Relaxed structures: CuGaPCl

The amount of Zn in CuGaPCl was varied, by putting it in place of one Cu atom in cells of 32 and 16 atoms. In each cell the atoms and the lattice relaxed.

CuGaPCl (I212121), relaxed in PBEsol (VASP):
{"group": "I2_12_12_1", "cell": {"a": 5.511, "b": 5.638, "c": 10.402}, "sites": [["Cl", "4b", 0.25, 0.4836, 0], ["Cu", "4c", 0, 0.25, 0.3617], ["Ga", "4c", 0, 0.25, 0.8386], ["P", "4a", 0.2236, 0, 0.25]]}

Zn substituting for Cu in CuGaPCl (I212121), 12.5% Zn, relaxed in PBEsol (VASP):
32
Lattice="5.5142 -5.6226 0 5.4979 5.6067 0 5.506 -0.0079 10.5735" pbc="T T T"
Cu 2.755 -1.408 1.434
Cu 8.261 -1.416 1.429
Ga 5.512 -4.219 1.728
Ga 5.504 1.396 1.792
P 7.075 -2.835 2.615
P 9.447 0.004 2.615
P 3.947 -0.012 2.653
P 7.061 2.803 2.653
Ga 5.517 -1.429 3.458
Ga 11.005 -1.402 3.458
Cu 8.243 -4.241 3.844
Cu 8.28 1.41 3.844
Cl 9.603 -2.736 5.293
Cl 6.919 -0.095 5.293
Cl 12.382 -0.057 5.31
Cl 9.639 2.832 5.31
Cu 5.504 1.396 6.715
Zn 11.01 1.388 6.766
Ga 8.261 -1.416 6.87
Ga 8.253 4.199 7.112
P 12.197 -2.826 7.929
P 4.325 -0.005 7.929
P 9.71 -0.05 7.996
P 12.31 2.825 7.996
Ga 8.19 1.404 8.903
Ga 13.83 1.372 8.903
Cu 11.095 -1.342 9.119
Cu 10.925 4.117 9.119
Cl 9.626 -2.889 10.556
Cl 6.896 0.058 10.556
Cl 12.408 0.08 10.566
Cl 9.612 2.696 10.566

Zn substituting for Cu in CuGaPCl (I212121), 25% Zn, relaxed in PBEsol (VASP):
16
Lattice="-2.7369 2.8116 5.4293 2.7369 -2.8116 5.4293 5.512 5.6605 0" pbc="T T T"
Cu 2.761 4.241 1.377
Ga 0.005 1.41 2.167
P 1.639 2.874 2.694
P 3.883 5.607 2.694
Cu 2.305 1.021 3.659
Ga 5.452 4.317 3.691
Cl 1.229 -0.073 5.389
Cl -1.22 2.894 5.389
Cl 4.142 3.009 5.524
Cl 1.38 5.472 5.524
Zn 0.005 1.41 7.029
Ga 2.761 4.241 7.078
P 1.331 2.849 8.223
P 4.19 5.633 8.223
Ga 2.806 1.353 9.12
Cu 5.954 4.649 9.089
